Hg2AsCl (P3m1)

Hg2AsCl was built from Cd2AsCl (P3m1; itself made from CdSe by substitution) by replacing Cd by Hg.

Method
GPAW relaxed the cell in PBE, with GPAW's PBE PAW data sets, plane waves to 550 eV, Gaussian smearing of 0.1 eV. A copy was also relaxed with the machine-learned potential MACE-MPA-0, LAK (VASP) and PBEsol (Quantum ESPRESSO).

Computing times, on virtual CPUs of a shared server
Method | k-points | One run
PBE (GPAW) | 9×9×5 | 97 s on 2 CPUs
PBEsol (Quantum ESPRESSO) | 9×9×5 | not given
LAK (VASP) | 9×9×5 | not given
HSEsol (VASP) | 5×5×3 | not given
MACE-MPA-0 | n/a | under 1 s on 1 CPU
One run is the wall time to compute the 4-atom cell from scratch, at fixed geometry with those k-points, plus any analysis of its bands, orbitals and charges, which differs between methods.

A machine-learned potential finds that this structure, once disturbed, distorts and gains at least 65 meV per atom. The density of states is a broadened average over interpolated bands, and can be 20% or more from the value at the Fermi level itself. The Fermi velocity is from interpolated bands, which at times puts it 10 to 20% too low.

Properties
Property | PBE | MACE-MPA-0 | LAK | PBEsol
Formation energy (eV/atom) | −0.205 | −0.196 | −0.141 | −0.147
Volume per atom (Å³) | 32.44 | 31.74 | 32.60 | 29.84
Density of states at E_F (states/eV per atom) | 0.18 | n/a | 0.16 | 0.17
Highest phonon at Γ (cm⁻¹) | 181 | 186 | n/a | n/a
Mean Fermi velocity (10⁵ m/s) | 3.1 | n/a | 3.2 | 3.5

It has no band gap in PBE. With 13×13×7 k-points in place of 9×9×5, PBE gives a mean Fermi velocity of 3.5 × 10⁵ m/s.

Stability
At 0 K, PBE finds a vibration that is very soft or unstable.

Structure
The crystal is trigonal (P3m1). Its primitive cell in POSCAR format:
Hg2AsCl
1.0
4.5437 0 0
-2.2718 3.9349 0
0 0 7.2571
Cl As Hg
1 1 2
Direct
0.6667 0.3333 0.3718
0 0 0.9022
0 0 0.5482
0.6667 0.3333 0.9295